Relaxed structures: LaNiO3

In LaNiO3, a fraction x of the Ni atoms was replaced by Al. Every composition used one cell of 10 atoms with 2 of these sites, and the atoms and the lattice relaxed.

LaNiO3 (Imma), relaxed in r2SCAN+rVV10:
{"group": "Imma", "cell": {"a": 5.363, "b": 7.553, "c": 5.433}, "sites": [["La", "4e", 0, 0.25, 0.4991], ["Ni", "4a", 0, 0, 0], ["O", "4e", 0, 0.25, 0.9503], ["O", "8g", 0.25, 0.0254, 0.25]]}

La2AlNiO6 (C2/m), spin-polarized, relaxed in r2SCAN:
{"group": "C2/m", "cell": {"a": 9.415, "b": 5.328, "c": 5.371, "beta": 123.92}, "sites": [["Al", "2a", 0, 0, 0], ["La", "4i", 0.2484, 0, 0.7446], ["Ni", "2d", 0, 0.5, 0.5], ["O", "4i", 0.2358, 0, 0.1822], ["O", "8j", 0.0298, 0.251, 0.2818]]}

La2AlNiO6 (C2/m), spin-polarized, relaxed in PBEsol:
{"group": "C2/m", "cell": {"a": 9.356, "b": 5.3, "c": 5.358, "beta": 124.11}, "sites": [["Al", "2a", 0, 0, 0], ["La", "4i", 0.2482, 0, 0.7439], ["Ni", "2d", 0, 0.5, 0.5], ["O", "4i", 0.238, 0, 0.1818], ["O", "8j", 0.0316, 0.2507, 0.2834]]}

La2AlNiO6 (C2/m), spin-polarized, relaxed in r2SCAN+rVV10:
{"group": "C2/m", "cell": {"a": 9.385, "b": 5.314, "c": 5.357, "beta": 124.02}, "sites": [["Al", "2a", 0, 0, 0], ["La", "4i", 0.2486, 0, 0.7453], ["Ni", "2d", 0, 0.5, 0.5], ["O", "4i", 0.2366, 0, 0.1854], ["O", "8j", 0.0284, 0.251, 0.2801]]}

La2AlNiO6 (C2/m), spin-polarized, relaxed in HSE06:
{"group": "C2/m", "cell": {"a": 9.402, "b": 5.304, "c": 5.352, "beta": 123.73}, "sites": [["Al", "2a", 0, 0, 0], ["La", "4i", 0.2481, 0, 0.7434], ["Ni", "2d", 0, 0.5, 0.5], ["O", "4i", 0.235, 0, 0.1775], ["O", "8j", 0.032, 0.2521, 0.2852]]}

LaAlO3 (Imma), relaxed in r2SCAN+rVV10:
{"group": "Imma", "cell": {"a": 5.347, "b": 7.554, "c": 5.361}, "sites": [["Al", "4a", 0, 0, 0], ["La", "4e", 0, 0.25, 0.4994], ["O", "4e", 0, 0.25, 0.9659], ["O", "8g", 0.25, 0.0174, 0.25]]}
